Relaxed structures: Sn3Ge3Se3TeS2

Hydrostatic pressure was applied to Sn3Ge3Se3TeS2. The atoms and the lattice relaxed at each pressure.

Sn3Ge3Se3TeS2 (Amm2), at 0.5 GPa, relaxed in PBEsol (VASP):
{"group": "Amm2", "cell": {"a": 5.769, "b": 5.75, "c": 17.223}, "sites": [["Ge", "2a", 0, 0, 0.0019], ["Ge", "2a", 0, 0, 0.3297], ["Ge", "2b", 0.5, 0, 0.8324], ["S", "2b", 0.5, 0, 0.0007], ["S", "2b", 0.5, 0, 0.3338], ["Se", "2a", 0, 0, 0.1758], ["Se", "2a", 0, 0, 0.4964], ["Se", "2b", 0.5, 0, 0.6783], ["Sn", "2a", 0, 0, 0.6601], ["Sn", "2b", 0.5, 0, 0.1611], ["Sn", "2b", 0.5, 0, 0.4876], ["Te", "2a", 0, 0, 0.8422]]}

Sn3Ge3Se3TeS2 (Amm2), at 1 GPa, relaxed in PBEsol (VASP):
{"group": "Amm2", "cell": {"a": 5.753, "b": 5.734, "c": 17.153}, "sites": [["Ge", "2a", 0, 0, 0.0022], ["Ge", "2a", 0, 0, 0.3301], ["Ge", "2b", 0.5, 0, 0.8337], ["S", "2b", 0.5, 0, 0.3337], ["S", "2b", 0.5, 0, 0.9998], ["Se", "2a", 0, 0, 0.1749], ["Se", "2a", 0, 0, 0.4956], ["Se", "2b", 0.5, 0, 0.6778], ["Sn", "2a", 0, 0, 0.6602], ["Sn", "2b", 0.5, 0, 0.1619], ["Sn", "2b", 0.5, 0, 0.4885], ["Te", "2a", 0, 0, 0.8417]]}

Sn3Ge3Se3TeS2 (Amm2), at 1.5 GPa, relaxed in PBEsol (VASP):
{"group": "Amm2", "cell": {"a": 5.737, "b": 5.719, "c": 17.09}, "sites": [["Ge", "2a", 0, 0, 0.0025], ["Ge", "2a", 0, 0, 0.3304], ["Ge", "2b", 0.5, 0, 0.8349], ["S", "2b", 0.5, 0, 0.3335], ["S", "2b", 0.5, 0, 0.9989], ["Se", "2a", 0, 0, 0.1741], ["Se", "2a", 0, 0, 0.4949], ["Se", "2b", 0.5, 0, 0.6772], ["Sn", "2a", 0, 0, 0.6603], ["Sn", "2b", 0.5, 0, 0.1627], ["Sn", "2b", 0.5, 0, 0.4893], ["Te", "2a", 0, 0, 0.8412]]}
